Relaxed structures: VCr2Se2Te4

Sheets with different numbers of layers were taken from layered VCr2Se2Te4, stacked as in the bulk. Each sheet stands free in vacuum, and its atoms and in-plane lattice relaxed.

A sheet of VCr2Se2Te4 (C2/m), 1 layer, spin-polarized, relaxed in rVV10:
9
Lattice="9.5685 0.0124 0 -0.6858 3.5449 0 0 0 16.4982" pbc="T T F"
Te 7.922 3.371 6.435
Te 5.06 0.979 6.615
Se 1.673 2.162 6.789
V -0.343 1.772 8.249
Cr 5.976 2.995 8.238
Cr 2.907 0.562 8.26
Se 7.21 1.395 9.709
Te 3.822 2.578 9.883
Te 0.961 0.186 10.063

A sheet of VCr2Se2Te4 (C2/m), 2 layers, spin-polarized, relaxed in rVV10:
18
Lattice="9.6508 -0.001 0 -0.6968 3.6015 0 0 0 22.71" pbc="T T F"
Te 7.99 3.414 6.36
Te 5.128 0.992 6.57
Se 1.702 2.198 6.694
V -0.301 1.81 8.145
Cr 2.915 0.564 8.171
Cr 6.049 3.038 8.173
Se 7.305 1.413 9.603
Te 3.842 2.611 9.714
Te 0.958 0.185 9.946
Te 5.363 1.038 12.764
Te 1.782 2.213 12.996
Se 7.97 3.41 13.107
Cr 3.406 0.659 14.539
Cr 9.227 1.785 14.537
V 5.925 3.014 14.565
Se 3.922 2.627 16.016
Te 1.193 0.231 16.14
Te 7.285 1.409 16.35
